Relaxed structures: TlAlPAs

Films of TlAlPAs with (11-20) faces were cut to different thicknesses. Each has the bulk's composition, and bare surfaces. Indices refer to the conventional cell of the ordered crystal (P3m1). The in-plane lattice was held at the bulk's, and all atoms relaxed.

The (11-20) surface of TlAlPAs (P3m1), 4.1 Å film, relaxed in PBEsol (GPAW):
8
Lattice="6.8106 0 0 0 7.1004 0 0 0 15.0505" pbc="T T F"
As 4.51 6 6.057
P 0.853 1.083 6.498
Al 6.661 6.204 7.181
Tl 3.286 0.913 7.263
Tl 3.286 4.464 7.788
Al 6.661 2.654 7.869
P 0.853 4.633 8.552
As 4.51 2.45 8.993

The (11-20) surface of TlAlPAs (P3m1), 6.2 Å film, relaxed in PBEsol (GPAW):
12
Lattice="6.8106 0 0 0 7.1004 0 0 0 17.101" pbc="T T F"
As 4.458 5.68 6.111
P 0.722 1.312 6.459
Tl 3.211 0.815 6.73
Al 6.641 6.321 6.999
Al 0.187 2.35 8.55
As 4.479 2.352 8.55
P 0.836 4.777 8.55
Tl 3.553 4.868 8.55
Al 6.641 6.321 10.102
Tl 3.211 0.815 10.371
P 0.722 1.312 10.642
As 4.458 5.68 10.99

The (11-20) surface of TlAlPAs (P3m1), 8.2 Å film, relaxed in PBEsol (GPAW):
16
Lattice="6.8106 0 0 0 7.1004 0 0 0 19.1515" pbc="T T F"
As 4.464 5.765 5.993
P 0.722 1.255 6.565
Tl 3.208 0.795 6.888
Al 6.558 6.31 7.124
Tl 3.437 4.786 8.276
Al 0.152 2.378 8.561
As 4.462 2.362 8.63
P 0.805 4.75 8.568
As 4.462 5.913 10.522
P 0.805 1.2 10.583
Al 0.152 5.928 10.59
Tl 3.437 1.235 10.875
Al 6.558 2.76 12.027
Tl 3.208 4.345 12.264
P 0.722 4.805 12.586
As 4.464 2.215 13.159

The (11-20) surface of TlAlPAs (P3m1), 10.3 Å film, relaxed in PBEsol (GPAW):
20
Lattice="6.8106 0 0 0 7.1004 0 0 0 21.202" pbc="T T F"
As 4.458 5.69 6.04
P 0.683 1.262 6.586
Tl 3.162 0.744 6.763
Al 6.532 6.317 7.165
As 4.461 2.37 8.42
Tl 3.429 4.806 8.371
Al 0.136 2.383 8.598
P 0.795 4.755 8.62
P 0.795 1.226 10.601
Tl 3.423 1.259 10.601
As 4.452 5.902 10.601
Al 0.138 5.966 10.601
Al 0.136 2.383 12.604
P 0.795 4.755 12.582
As 4.461 2.37 12.782
Tl 3.429 4.806 12.831
Al 6.532 6.317 14.036
Tl 3.162 0.744 14.439
P 0.683 1.262 14.616
As 4.458 5.69 15.162
